V3WB8 (P6/mmm)

This crystal was derived from VB2 (P6/mmm) by replacing 25% of the V by W in an ordered pattern.

How was it computed?
r2SCAN: meta-GGA DFT (our DFT code), gave the structure
HSE06: hybrid DFT (our DFT code), at the r2SCAN geometry
PBEsol: plane-wave DFT (our DFT code), relaxed for itself
RPA@r2SCAN: random-phase approximation (VASP), at the r2SCAN geometry

Computing times, on virtual CPUs of a shared AMD EPYC server
Method | k-points | One run
r2SCAN (our DFT code) | 11×6×6 | 37 s on 1 CPU
r2SCAN (VASP) | 11×6×6 | not given
PBEsol (our DFT code) | 11×6×6 | 23 s on 1 CPU
r2SCAN-L (VASP) | 11×6×6 | not given
HSE06 (our DFT code) | 10×6×6 | 2 min on 4 CPUs
RPA@r2SCAN (VASP) | n/a | not given
PBEsol+DMFT (w2dynamics) | 14×8×8 | not given
One run is the wall time to compute the 12-atom cell from scratch, at fixed geometry with those k-points, plus any analysis of its bands, orbitals and charges, which differs between methods. The RPA's time for a cell covers about twenty starts of its program, on the primitive cell and several k-meshes, which count as one run. DMFT's k-points and times are for primitive cells, which can have fewer atoms, and one run covers its bands and all the iterations of its loop.

The RPA's numerical error is about 5 meV per atom in a crystal with a clear gap and 15 in one without, or at times three times that, so it doesn't resolve smaller differences. HSE06 tends to make a metal's bands too wide and its moments too large, so a GGA is often nearer to measurement. The density of states is a broadened average over interpolated bands, and can be 20% or more from the value at the Fermi level itself.

Where are the atoms?
data_V3WB8
_symmetry_space_group_name_H-M 'P6/mmm'
_symmetry_Int_Tables_number 191
_cell_length_a 6.022
_cell_length_b 6.022
_cell_length_c 3.066
_cell_angle_alpha 90
_cell_angle_beta 90
_cell_angle_gamma 120
loop_
_atom_site_label
_atom_site_fract_x
_atom_site_fract_y
_atom_site_fract_z
B1 0.1692 0.3384 0.5
B2 0.3333 0.6667 0.5
W1 0 0 0
V1 0 0.5 0

What is known of its stability?
At 0 K, PBEsol finds no imaginary vibration at the zone centre. Its r2SCAN energy of mixing from VB2 and WB2 in the P6/mmm structure is −13 meV/atom. In RPA@r2SCAN (VASP), at the r2SCAN geometry, this crystal's energy of mixing from VB2 and WB2 in the P6/mmm structure is −7.8 meV/atom. Between two structures, the frozen 4f shell of W can add up to 5 meV per atom for each 1% by which their volumes differ.

What does the calculation predict?
Formation energy (eV/atom): r2SCAN gives −0.606, PBEsol gives −0.643, RPA@r2SCAN gives −0.560
Volume per atom (Å³): r2SCAN gives 8.02, PBEsol gives 7.94
Bulk modulus (GPa): PBEsol gives 312
Density of states within 0.4 eV of E_F (states/eV per atom): r2SCAN gives 0.40, HSE06 gives 0.30, PBEsol gives 0.42
Shear modulus (GPa): PBEsol gives 226
Debye temperature from elasticity (K): PBEsol gives 913

It has no band gap in r2SCAN, and the states at the Fermi level are mainly V d. It has none in HSE06 either. Dynamical mean-field theory (PBEsol+DMFT in w2dynamics; U = 4.9 eV and J = 0.64 eV on V d) describes the paramagnet at 600 K. Such results depend on U and J. The paramagnet is a Fermi liquid. It has a mass enhancement of 1.2 and no large unscreened d moment.